Relaxed structures: NbPd14Au

One point defect at a time was put into NbPd14Au: Pd vacancy (site 1 of 5); Pd vacancy (site 2 of 5). The perfect cell has 32 atoms. Its lattice was held, and the atoms relaxed.

NbPd14Au (P4/mmm), relaxed in r2SCAN:
{"group": "P4/mmm", "cell": {"a": 5.605, "c": 7.732}, "sites": [["Au", "1c", 0.5, 0.5, 0], ["Nb", "1a", 0, 0, 0], ["Pd", "1b", 0, 0, 0.5], ["Pd", "1d", 0.5, 0.5, 0.5], ["Pd", "2e", 0, 0.5, 0.5], ["Pd", "2f", 0, 0.5, 0], ["Pd", "8r", 0.2453, 0.2453, 0.2468]]}

NbPd14Au (P4/mmm), relaxed in PBEsol:
{"group": "P4/mmm", "cell": {"a": 5.543, "c": 7.713}, "sites": [["Au", "1c", 0.5, 0.5, 0], ["Nb", "1a", 0, 0, 0], ["Pd", "1b", 0, 0, 0.5], ["Pd", "1d", 0.5, 0.5, 0.5], ["Pd", "2e", 0, 0.5, 0.5], ["Pd", "2f", 0, 0.5, 0], ["Pd", "8r", 0.2461, 0.2461, 0.2478]]}

NbPd14Au (P4/mmm), relaxed in r2SCAN+SOC:
{"group": "P4/mmm", "cell": {"a": 5.6, "c": 7.739}, "sites": [["Au", "1c", 0.5, 0.5, 0], ["Nb", "1a", 0, 0, 0], ["Pd", "1b", 0, 0, 0.5], ["Pd", "1d", 0.5, 0.5, 0.5], ["Pd", "2e", 0, 0.5, 0.5], ["Pd", "2f", 0, 0.5, 0], ["Pd", "8r", 0.2455, 0.2455, 0.2467]]}

A neutral Pd vacancy (site 1 of 5) in NbPd14Au (P4/mmm), 32-atom cell, relaxed in r2SCAN:
{"group": "I4/mmm", "cell": {"a": 7.927, "c": 15.465}, "sites": [["Au", "4d", 0, 0.5, 0.25], ["Nb", "4e", 0, 0, 0.2493], ["Pd", "2b", 0, 0, 0.5], ["Pd", "4c", 0, 0.5, 0], ["Pd", "8f", 0.25, 0.25, 0.25], ["Pd", "8h", 0.2474, 0.2474, 0], ["Pd", "16n", 0, 0.2423, 0.1248], ["Pd", "16n", 0, 0.2463, 0.3741]]}

A neutral Pd vacancy (site 1 of 5) in NbPd14Au (P4/mmm), 32-atom cell, relaxed in PBEsol:
{"group": "I4/mmm", "cell": {"a": 7.839, "c": 15.426}, "sites": [["Au", "4d", 0, 0.5, 0.25], ["Nb", "4e", 0, 0, 0.2494], ["Pd", "2b", 0, 0, 0.5], ["Pd", "4c", 0, 0.5, 0], ["Pd", "8f", 0.25, 0.25, 0.25], ["Pd", "8h", 0.2473, 0.2473, 0], ["Pd", "16n", 0, 0.2432, 0.1243], ["Pd", "16n", 0, 0.2473, 0.3746]]}

A neutral Pd vacancy (site 1 of 5) in NbPd14Au (P4/mmm), 32-atom cell, relaxed in r2SCAN+SOC:
{"group": "I4/mmm", "cell": {"a": 7.92, "c": 15.478}, "sites": [["Au", "4d", 0, 0.5, 0.25], ["Nb", "4e", 0, 0, 0.2496], ["Pd", "2b", 0, 0, 0.5], ["Pd", "4c", 0, 0.5, 0], ["Pd", "8f", 0.25, 0.25, 0.25], ["Pd", "8h", 0.2473, 0.2473, 0], ["Pd", "16n", 0, 0.2426, 0.1249], ["Pd", "16n", 0, 0.2465, 0.374]]}

A neutral Pd vacancy (site 2 of 5) in NbPd14Au (P4/mmm), 32-atom cell, relaxed in r2SCAN:
{"group": "I4/mmm", "cell": {"a": 7.927, "c": 15.465}, "sites": [["Au", "4e", 0, 0, 0.2513], ["Nb", "4d", 0, 0.5, 0.25], ["Pd", "2a", 0, 0, 0], ["Pd", "4c", 0, 0.5, 0], ["Pd", "8f", 0.25, 0.25, 0.25], ["Pd", "8h", 0.2485, 0.2485, 0], ["Pd", "16n", 0, 0.2528, 0.3755], ["Pd", "16n", 0, 0.2555, 0.1273]]}

A neutral Pd vacancy (site 2 of 5) in NbPd14Au (P4/mmm), 32-atom cell, relaxed in PBEsol:
{"group": "I4/mmm", "cell": {"a": 7.839, "c": 15.426}, "sites": [["Au", "4e", 0, 0, 0.2512], ["Nb", "4d", 0, 0.5, 0.25], ["Pd", "2a", 0, 0, 0], ["Pd", "4c", 0, 0.5, 0], ["Pd", "8f", 0.25, 0.25, 0.25], ["Pd", "8h", 0.2487, 0.2487, 0], ["Pd", "16n", 0, 0.2519, 0.3761], ["Pd", "16n", 0, 0.2547, 0.1266]]}

A neutral Pd vacancy (site 2 of 5) in NbPd14Au (P4/mmm), 32-atom cell, relaxed in r2SCAN+SOC:
{"group": "I4/mmm", "cell": {"a": 7.92, "c": 15.478}, "sites": [["Au", "4e", 0, 0, 0.2513], ["Nb", "4d", 0, 0.5, 0.25], ["Pd", "2a", 0, 0, 0], ["Pd", "4c", 0, 0.5, 0], ["Pd", "8f", 0.25, 0.25, 0.25], ["Pd", "8h", 0.2485, 0.2485, 0], ["Pd", "16n", 0, 0.2526, 0.3755], ["Pd", "16n", 0, 0.2553, 0.1273]]}
